Relaxed structures: GeSiC2

A uniaxial stress strained GeSiC2 along [0001]. Positive strain is tensile. The atoms and the rest of the lattice relaxed, so that the only stress is the imposed one.

GeSiC2 (R3m), relaxed in SOGGA11 (VASP):
{"group": "R3m", "cell": {"a": 3.137, "c": 16.158}, "sites": [["C", "3a", 0, 0, 0.3869], ["C", "3a", 0, 0, 0.4844], ["Ge", "3a", 0, 0, 0.8644], ["Si", "3a", 0, 0, 0.0142]]}

GeSiC2 (R3m), -1% uniaxial strain along [0001], relaxed in r2SCAN (VASP):
{"group": "R3m", "cell": {"a": 3.156, "c": 16.01}, "sites": [["C", "3a", 0, 0, 0.5145], ["C", "3a", 0, 0, 0.614], ["Ge", "3a", 0, 0, 0.1352], ["Si", "3a", 0, 0, 0.9864]]}

GeSiC2 (R3m), -1% uniaxial strain along [0001], relaxed in PBEsol (VASP):
{"group": "R3m", "cell": {"a": 3.151, "c": 15.992}, "sites": [["C", "3a", 0, 0, 0.5149], ["C", "3a", 0, 0, 0.6134], ["Ge", "3a", 0, 0, 0.1353], ["Si", "3a", 0, 0, 0.9865]]}

GeSiC2 (R3m), -1% uniaxial strain along [0001], relaxed in SOGGA11 (VASP):
{"group": "R3m", "cell": {"a": 3.14, "c": 15.997}, "sites": [["C", "3a", 0, 0, 0.3866], ["C", "3a", 0, 0, 0.4847], ["Ge", "3a", 0, 0, 0.8646], ["Si", "3a", 0, 0, 0.0141]]}

GeSiC2 (R3m), -0.5% uniaxial strain along [0001], relaxed in r2SCAN (VASP):
{"group": "R3m", "cell": {"a": 3.154, "c": 16.091}, "sites": [["C", "3a", 0, 0, 0.3862], ["C", "3a", 0, 0, 0.4854], ["Ge", "3a", 0, 0, 0.8648], ["Si", "3a", 0, 0, 0.0137]]}

GeSiC2 (R3m), -0.5% uniaxial strain along [0001], relaxed in PBEsol (VASP):
{"group": "R3m", "cell": {"a": 3.15, "c": 16.073}, "sites": [["C", "3a", 0, 0, 0.3868], ["C", "3a", 0, 0, 0.485], ["Ge", "3a", 0, 0, 0.8647], ["Si", "3a", 0, 0, 0.0136]]}

GeSiC2 (R3m), -0.5% uniaxial strain along [0001], relaxed in SOGGA11 (VASP):
{"group": "R3m", "cell": {"a": 3.139, "c": 16.077}, "sites": [["C", "3a", 0, 0, 0.3868], ["C", "3a", 0, 0, 0.4846], ["Ge", "3a", 0, 0, 0.8645], ["Si", "3a", 0, 0, 0.0142]]}

GeSiC2 (R3m), +0.5% uniaxial strain along [0001], relaxed in r2SCAN (VASP):
{"group": "R3m", "cell": {"a": 3.152, "c": 16.253}, "sites": [["C", "3a", 0, 0, 0.3865], ["C", "3a", 0, 0, 0.4851], ["Ge", "3a", 0, 0, 0.8646], ["Si", "3a", 0, 0, 0.0138]]}

GeSiC2 (R3m), +0.5% uniaxial strain along [0001], relaxed in PBEsol (VASP):
{"group": "R3m", "cell": {"a": 3.147, "c": 16.235}, "sites": [["C", "3a", 0, 0, 0.3871], ["C", "3a", 0, 0, 0.4847], ["Ge", "3a", 0, 0, 0.8645], ["Si", "3a", 0, 0, 0.0137]]}

GeSiC2 (R3m), +0.5% uniaxial strain along [0001], relaxed in SOGGA11 (VASP):
{"group": "R3m", "cell": {"a": 3.136, "c": 16.239}, "sites": [["C", "3a", 0, 0, 0.3871], ["C", "3a", 0, 0, 0.4843], ["Ge", "3a", 0, 0, 0.8643], ["Si", "3a", 0, 0, 0.0143]]}

GeSiC2 (R3m), +1% uniaxial strain along [0001], relaxed in r2SCAN (VASP):
{"group": "R3m", "cell": {"a": 3.151, "c": 16.334}, "sites": [["C", "3a", 0, 0, 0.3866], ["C", "3a", 0, 0, 0.485], ["Ge", "3a", 0, 0, 0.8645], ["Si", "3a", 0, 0, 0.0139]]}

GeSiC2 (R3m), +1% uniaxial strain along [0001], relaxed in PBEsol (VASP):
{"group": "R3m", "cell": {"a": 3.146, "c": 16.315}, "sites": [["C", "3a", 0, 0, 0.5154], ["C", "3a", 0, 0, 0.6128], ["Ge", "3a", 0, 0, 0.1356], ["Si", "3a", 0, 0, 0.9862]]}

GeSiC2 (R3m), +1% uniaxial strain along [0001], relaxed in SOGGA11 (VASP):
{"group": "R3m", "cell": {"a": 3.135, "c": 16.32}, "sites": [["C", "3a", 0, 0, 0.5159], ["C", "3a", 0, 0, 0.6127], ["Ge", "3a", 0, 0, 0.1358], ["Si", "3a", 0, 0, 0.9856]]}

GeSiC2 (R3m), +1% uniaxial strain along [0001], other dimensions held, relaxed in r2SCAN (VASP):
{"group": "R3m", "cell": {"a": 3.153, "c": 16.334}, "sites": [["C", "3a", 0, 0, 0.515], ["C", "3a", 0, 0, 0.6134], ["Ge", "3a", 0, 0, 0.1355], ["Si", "3a", 0, 0, 0.9861]]}

GeSiC2 (R3m), +1% uniaxial strain along [0001], other dimensions held, relaxed in PBEsol (VASP):
{"group": "R3m", "cell": {"a": 3.148, "c": 16.315}, "sites": [["C", "3a", 0, 0, 0.3872], ["C", "3a", 0, 0, 0.4846], ["Ge", "3a", 0, 0, 0.8644], ["Si", "3a", 0, 0, 0.0138]]}

GeSiC2 (R3m), +1% uniaxial strain along [0001], other dimensions held, relaxed in SOGGA11 (VASP):
{"group": "R3m", "cell": {"a": 3.137, "c": 16.32}, "sites": [["C", "3a", 0, 0, 0.3872], ["C", "3a", 0, 0, 0.4842], ["Ge", "3a", 0, 0, 0.8642], ["Si", "3a", 0, 0, 0.0144]]}
